Crystal record: Mg3Nb2 (R-3m)

This crystal was derived from Mg3Hf2 (R-3m) by replacing Hf by Nb.

Structure relaxed by r2SCAN in our DFT code. Relaxed separately: the hybrid HSE06 (our DFT code), PBEsol (our DFT code) and the machine-learned potential SevenNet-l3i5.

Computing times, on virtual CPUs of a shared AMD EPYC server
Method | k-points | One run
r2SCAN (our DFT code) | 12×12×12 | 71 s on 1 CPU
r2SCAN (VASP) | 12×12×12 | not given
PBEsol (our DFT code) | 12×12×12 | 45 s on 1 CPU
TM (VASP) | 12×12×12 | not given
r2SCAN+SOC (our DFT code) | 12×12×12 | 62 s on 2 CPUs
HSE06 (our DFT code) | 10×10×10 | 35 s on 8 CPUs
SevenNet-l3i5 | n/a | under 1 s on 1 CPU
PBEsol+DMFT (w2dynamics) | 14×14×14 | not given
One run is the wall time to compute the 5-atom cell from scratch, at fixed geometry with those k-points, plus any analysis of its bands, orbitals and charges, which differs between methods. DMFT's k-points and times are for primitive cells, which can have fewer atoms, and one run covers its bands and all the iterations of its loop.

A machine-learned potential finds that this structure, once disturbed, distorts and gains at least 111 meV per atom. HSE06 tends to make a metal's bands too wide and its moments too large, so a GGA is often nearer to measurement. The density of states is a broadened average over interpolated bands, and can be 20% or more from the value at the Fermi level itself.

The crystal is trigonal (R-3m). Its primitive cell in JSON:
{"lattice_angstrom": [[2.977, 0.0, 0.0], [-1.4885, -2.5782, 0.0], [0.0, 1.7188, -12.9041]], "species": ["Mg", "Mg", "Mg", "Nb", "Nb"], "fractional": [[0.0, 0.0, 0.0], [0.598, 0.1959, 0.7939], [0.402, 0.8041, 0.2061], [0.8004, 0.6007, 0.4011], [0.1996, 0.3993, 0.5989]]}

Property | r2SCAN | HSE06 | PBEsol | SevenNet-l3i5
Formation energy (eV/atom) | 0.205 | 0.219 | 0.222 | 0.177
Volume per atom (Å³) | 19.81 | 19.82 | 19.41 | 21.07
Density of states at E_F (states/eV per atom) | 0.73 | 0.57 | 0.78 | n/a
Highest phonon at Γ (cm⁻¹) | 268 | 260 | 262 | 228

It has no band gap in r2SCAN, and the states at the Fermi level are mainly Nb d. It has none in HSE06 either. Local-orbital optB88-vdW in the program CP2K has no result, as it failed a test of convergence. Dynamical mean-field theory (PBEsol+DMFT in w2dynamics; U = 3 eV and J = 0.48 eV on Nb d) describes the paramagnet at 600 K. Such results depend on U and J. The paramagnet is a Fermi liquid. It has a mass enhancement of 1.1 and no large unscreened d moment.

At 0 K, r2SCAN finds it unstable, with imaginary vibration at the zone centre (down to 76i cm⁻¹). In r2SCAN it is unstable against its elements.